Relaxed structures: C5As4

Hydrostatic pressure was applied to C5As4. The atoms and the lattice relaxed at each pressure.

C5As4 (R3c), relaxed in r2SCAN+rVV10 (VASP):
{"group": "R3c", "cell": {"a": 10.011, "c": 13.782}, "sites": [["As", "6a", 0, 0, 0.3967], ["As", "18b", 0.0004, 0.2957, 0.2046], ["C", "6a", 0, 0, 0.0179], ["C", "6a", 0, 0, 0.1254], ["C", "18b", 0.1428, 0.0054, 0.1609]]}

C5As4 (R3c), at 2 GPa, relaxed in r2SCAN+rVV10 (VASP):
{"group": "R3c", "cell": {"a": 7.935, "c": 13.237}, "sites": [["As", "6a", 0, 0, 0.3825], ["As", "18b", 0.0071, 0.3116, 0.5479], ["C", "6a", 0, 0, 0.0177], ["C", "6a", 0, 0, 0.1295], ["C", "18b", 0.2166, 0.4495, 0.821]]}

C5As4 (R3c), at 2 GPa, relaxed in rev-vdW-DF2 (VASP):
{"group": "R3c", "cell": {"a": 8.004, "c": 13.036}, "sites": [["As", "6a", 0, 0, 0.3782], ["As", "18b", 0.0096, 0.3104, 0.5457], ["C", "6a", 0, 0, 0.0178], ["C", "6a", 0, 0, 0.1318], ["C", "18b", 0.2159, 0.103, 0.1572]]}

C5As4 (R3c), at 2 GPa, relaxed in LDA (GPAW):
{"group": "R3c", "cell": {"a": 7.825, "c": 12.85}, "sites": [["As", "6a", 0, 0, 0.3764], ["As", "18b", 0.0121, 0.3104, 0.5452], ["C", "6a", 0, 0, 0.0178], ["C", "6a", 0, 0, 0.1327], ["C", "18b", 0.2185, 0.1075, 0.1579]]}

C5As4 (R3c), at 4 GPa, relaxed in r2SCAN+rVV10 (VASP):
{"group": "R3c", "cell": {"a": 7.864, "c": 13.084}, "sites": [["As", "6a", 0, 0, 0.3801], ["As", "18b", 0.0097, 0.3117, 0.5466], ["C", "6a", 0, 0, 0.0177], ["C", "6a", 0, 0, 0.1309], ["C", "18b", 0.219, 0.1055, 0.156]]}

C5As4 (R3c), at 4 GPa, relaxed in rev-vdW-DF2 (VASP):
{"group": "R3c", "cell": {"a": 7.927, "c": 12.806}, "sites": [["As", "6a", 0, 0, 0.3747], ["As", "18b", 0.0127, 0.3101, 0.5434], ["C", "6a", 0, 0, 0.0178], ["C", "6a", 0, 0, 0.1339], ["C", "18b", 0.218, 0.1081, 0.66]]}

C5As4 (R3c), at 4 GPa, relaxed in LDA (GPAW):
{"group": "R3c", "cell": {"a": 7.77, "c": 12.623}, "sites": [["As", "6a", 0, 0, 0.3728], ["As", "18b", 0.0146, 0.3101, 0.5432], ["C", "6a", 0, 0, 0.0176], ["C", "6a", 0, 0, 0.1347], ["C", "18b", 0.2199, 0.1069, 0.6606]]}

C5As4 (R3c), at 6 GPa, relaxed in r2SCAN+rVV10 (VASP):
{"group": "R3c", "cell": {"a": 7.81, "c": 12.934}, "sites": [["As", "6a", 0, 0, 0.3778], ["As", "18b", 0.0118, 0.3116, 0.5454], ["C", "6a", 0, 0, 0.0175], ["C", "6a", 0, 0, 0.1322], ["C", "18b", 0.2203, 0.1092, 0.1576]]}

C5As4 (R3c), at 6 GPa, relaxed in rev-vdW-DF2 (VASP):
{"group": "R3c", "cell": {"a": 7.863, "c": 12.651}, "sites": [["As", "6a", 0, 0, 0.3719], ["As", "18b", 0.015, 0.3101, 0.5418], ["C", "6a", 0, 0, 0.0177], ["C", "6a", 0, 0, 0.1354], ["C", "18b", 0.2187, 0.4473, 0.3287]]}

C5As4 (R3c), at 6 GPa, relaxed in LDA (GPAW):
{"group": "R3c", "cell": {"a": 7.718, "c": 12.493}, "sites": [["As", "6a", 0, 0, 0.3705], ["As", "18b", 0.0164, 0.31, 0.5419], ["C", "6a", 0, 0, 0.0174], ["C", "6a", 0, 0, 0.1359], ["C", "18b", 0.2169, 0.4458, 0.329]]}
